Relaxed structures: YAl2BN4

In YAl2BN4 at 6 GPa, every Al atom was replaced by Sc, In or Sb. Each began in the structure of YAl2BN4, and the atoms and the lattice relaxed at 6 GPa within its symmetry.

YAl2BN4 (Cm), at 6 GPa, relaxed in PBEsol (VASP):
{"group": "Cm", "cell": {"a": 10.9, "b": 2.939, "c": 4.727, "beta": 94.27}, "sites": [["Al", "2a", 0.1839, 0, 0.2955], ["Al", "2a", 0.296, 0.5, 0.7768], ["B", "2a", 0.4386, 0, 0.2728], ["N", "2a", 0.0835, 0.5, 0.3585], ["N", "2a", 0.1937, 0, 0.8994], ["N", "2a", 0.3463, 0, 0.5052], ["N", "2a", 0.4216, 0.5, 0.0769], ["Y", "2a", 0.0363, 0.5, 0.8149]]}

YAl2BN4 (Cm), at 6 GPa, relaxed in r2SCAN+rVV10 (VASP):
{"group": "Cm", "cell": {"a": 10.913, "b": 2.941, "c": 4.739, "beta": 94.2}, "sites": [["Al", "2a", 0.1839, 0, 0.2946], ["Al", "2a", 0.296, 0.5, 0.7777], ["B", "2a", 0.4381, 0, 0.2735], ["N", "2a", 0.0843, 0.5, 0.3585], ["N", "2a", 0.1947, 0, 0.9014], ["N", "2a", 0.3455, 0, 0.5047], ["N", "2a", 0.421, 0.5, 0.0748], ["Y", "2a", 0.0366, 0.5, 0.8148]]}

YSc2BN4 (Cm), at 6 GPa, relaxed in PBEsol (VASP):
{"group": "Cm", "cell": {"a": 11.592, "b": 3.136, "c": 4.855, "beta": 92.14}, "sites": [["B", "2a", 0.4436, 0, 0.2902], ["N", "2a", 0.0748, 0.5, 0.3495], ["N", "2a", 0.178, 0, 0.8683], ["N", "2a", 0.3622, 0, 0.5152], ["N", "2a", 0.4213, 0.5, 0.0825], ["Sc", "2a", 0.1856, 0, 0.2995], ["Sc", "2a", 0.2995, 0.5, 0.7761], ["Y", "2a", 0.0351, 0.5, 0.8185]]}

YIn2BN4 (Cm), at 6 GPa, relaxed in PBEsol (VASP):
{"group": "Cm", "cell": {"a": 11.727, "b": 3.184, "c": 4.994, "beta": 91.75}, "sites": [["B", "2a", 0.4437, 0, 0.2829], ["In", "2a", 0.1813, 0, 0.304], ["In", "2a", 0.3035, 0.5, 0.7784], ["N", "2a", 0.0667, 0.5, 0.3754], ["N", "2a", 0.1789, 0, 0.8724], ["N", "2a", 0.3526, 0, 0.4834], ["N", "2a", 0.4356, 0.5, 0.0781], ["Y", "2a", 0.0377, 0.5, 0.8254]]}

YSb2BN4 (Cm), at 6 GPa, relaxed in PBEsol (VASP):
{"group": "Cm", "cell": {"a": 13.813, "b": 3.118, "c": 4.744, "beta": 92.67}, "sites": [["B", "2a", 0.4454, 0, 0.2818], ["N", "2a", 0.0591, 0.5, 0.3355], ["N", "2a", 0.1505, 0, 0.8682], ["N", "2a", 0.394, 0, 0.5491], ["N", "2a", 0.4292, 0.5, 0.0926], ["Sb", "2a", 0.1637, 0, 0.2994], ["Sb", "2a", 0.3198, 0.5, 0.7492], ["Y", "2a", 0.0383, 0.5, 0.8241]]}

YSb2BN4 (Cm), at 6 GPa, relaxed in r2SCAN+rVV10 (VASP):
{"group": "Cm", "cell": {"a": 14.03, "b": 3.133, "c": 4.761, "beta": 92.53}, "sites": [["B", "2a", 0.4462, 0, 0.2833], ["N", "2a", 0.0586, 0.5, 0.3365], ["N", "2a", 0.1475, 0, 0.8729], ["N", "2a", 0.3949, 0, 0.5488], ["N", "2a", 0.4294, 0.5, 0.0903], ["Sb", "2a", 0.1611, 0, 0.2963], ["Sb", "2a", 0.3236, 0.5, 0.7482], ["Y", "2a", 0.0386, 0.5, 0.8237]]}
